Computed properties of Fe5Ge2 (C2/m)

The starting structure is a calculated one from the Alexandria database (agm005532056).

Method
VASP relaxed the cell in r2SCAN, with PBE PAW potentials (Fe, Ge_d), a 500 eV cutoff, Gaussian smearing of 0.1 eV. That geometry also served for MS-PBEl (VASP). A copy was also relaxed with PBEsol (GPAW).

Computing times, on virtual CPUs of a shared Intel Xeon server
Method | k-points | One run
r2SCAN (VASP) | 13×13×6 | not given
r2SCAN (GPAW) | 13×13×6 | 10 min on 8 CPUs
PBEsol (GPAW) | 13×13×6 | 4.7 min on 8 CPUs
MS-PBEl (VASP) | 13×13×6 | not given
RPA@PBEsol (VASP) | n/a | not given
One run is the wall time to compute the 7-atom cell from scratch, at fixed geometry with those k-points, plus any analysis of its bands, orbitals and charges, which differs between methods. The RPA's time for a cell covers about twenty starts of its program, on the primitive cell and several k-meshes, which count as one run.

r2SCAN tends to overstate a metal's moments. MS-PBEl is a meta-GGA “made simple”, meant for molecules on metals. The density of states is a broadened average over interpolated bands, and can be 20% or more from the value at the Fermi level itself. The spins were started parallel.

Properties
Property | r2SCAN | PBEsol | MS-PBEl
Formation energy (eV/atom) | −0.028 | −0.088 | n/a
Spin moment per atom (μB) | 1.87 | 1.52 | 1.79
Volume per atom (Å³) | 12.46 | 11.81 | n/a
Density of states at E_F (states/eV per atom) | 0.52 | 0.85 | 0.59

It has no band gap in r2SCAN, and the states at the Fermi level are mainly Fe d.

Stability
The RPA's numerical error is about 5 meV per atom in a crystal with a clear gap and 15 in one without (40 in a magnetic metal), or at times three times that, so it doesn't resolve smaller differences. Its formation energies count from magnetic elements whose own energies can be 0.1 to 0.2 eV per atom off. Per Fe atom, the RPA's numerical error is 1.4 times as large. In RPA@PBEsol (VASP), at the r2SCAN geometry and so with some strain energy, this crystal's formation energy from the elements is −0.084 eV/atom, and a state without spin lies 306 meV per Fe atom higher.

Structure
data_Fe5Ge2
_symmetry_space_group_name_H-M 'C2/m'
_symmetry_Int_Tables_number 12
_cell_length_a 8.451
_cell_length_b 3.193
_cell_length_c 6.48
_cell_angle_alpha 90
_cell_angle_beta 93.99
_cell_angle_gamma 90
loop_
_atom_site_label
_atom_site_fract_x
_atom_site_fract_y
_atom_site_fract_z
Fe1 0 0 0
Fe2 0.141 0 0.4284
Fe3 0.7043 0 0.1401
Ge1 0.4174 0 0.2767